Relaxed structures: PbTe

Films of PbTe were cut with (001) or (110) faces. Each has the bulk's composition, and bare surfaces. The in-plane lattice was held at the bulk's, and all atoms relaxed.

The (001) surface of PbTe (Fm-3m), 9.7 Å film, relaxed in PBEsol (VASP):
6
Lattice="4.5564 0 0 0 4.5564 0 0 0 19.4361" pbc="T T F"
Te 0 0 6.535
Pb 2.278 2.278 6.639
Pb 0 0 9.718
Te 2.278 2.278 9.718
Pb 2.278 2.278 12.797
Te 0 0 12.901

The (110) surface of PbTe (Fm-3m), 11.4 Å film, relaxed in PBEsol (VASP):
10
Lattice="6.4437 0 0 0 4.5564 0 0 0 22.102" pbc="T T F"
Te 0 2.278 6.517
Pb 3.222 2.278 6.701
Pb 0 0 8.649
Te 3.222 0 8.754
Te 0 2.278 11.051
Pb 3.222 2.278 11.051
Te 3.222 0 13.348
Pb 0 0 13.453
Pb 3.222 2.278 15.401
Te 0 2.278 15.585
